Trigonal Ag2CrBr6 from first principles

The starting structure is a calculated one, made by putting other elements into a structure from the Materials Project or the Crystallography Open Database and relaxing it with the learned potential PET-OMat.

r2SCAN+rVV10: meta-GGA DFT (VASP), gave the structure
rev-vdW-DF2: plane-wave DFT (VASP), relaxed for itself

Computing times, on virtual CPUs of a shared Intel Xeon server
Method | k-points | One run
r2SCAN+rVV10 (VASP) | 6×6×6 | not given
rev-vdW-DF2 (VASP) | 6×6×6 | not given
r2SCAN (VASP) | 6×6×6 | not given
r2SCAN+rVV10+SOC (VASP) | 6×6×6 | not given
MGGAC (VASP) | 6×6×6 | not given
HSEsol (VASP) | 3×3×3 | not given
HSE06 (VASP) | 3×3×3 | not given
PBEsol+DMFT (w2dynamics) | 6×6×6 | 6.5 min on 8 CPUs
One run is the wall time to compute the 9-atom cell from scratch, at fixed geometry with those k-points, plus any analysis of its bands, orbitals and charges, which differs between methods. DMFT's k-points and times are for primitive cells, which can have fewer atoms, and one run covers its bands and all the iterations of its loop.

The formation energy's elemental references include the Br2 molecule. The density of states is a broadened average over interpolated bands, and can be 20% or more from the value at the Fermi level itself. The spins were started parallel, and another order may lie lower. A review of the runs doubts the spin moment per atom from optB88-vdW (SIESTA), rev-vdW-DF2 (VASP) and r2SCAN (VASP), as the smearing may have much effect on the result.

The crystal is trigonal, R-3 (No. 148, hexagonal axes), with a = 6.732 Å, c = 18.074 Å. Its sites are Cr 3a (0, 0, 0); Br 18f (0.0059, 0.3035, 0.0825); Ag 6c (0, 0, 0.3306).

At 0 K, local-orbital optB88-vdW in the program SIESTA finds no imaginary vibration at the zone centre.

Method | Formation energy (eV/atom) | Spin moment per atom (μB) | Volume per atom (Å³) | Density of states at E_F (states/eV per atom)
r2SCAN+rVV10 | −0.854 | 0.23 | 26.27 | 0.78
rev-vdW-DF2 | −0.705 | 0.23 | 26.17 | 0.90

It has no band gap in r2SCAN+rVV10, and the states at the Fermi level are mainly Br p and Ag d. Dynamical mean-field theory (PBEsol+DMFT in w2dynamics; U = 5.7 eV and J = 0.7 eV on Cr d; a static U of 3 eV on Br p) describes the paramagnet at 600 K. Such results depend on U and J, and some true Mott insulators stay metals. The paramagnet is a metal whose carriers scatter off the localised d electrons of Cr, so no mass enhancement is given. It has unscreened d moments of up to 3.2 μB.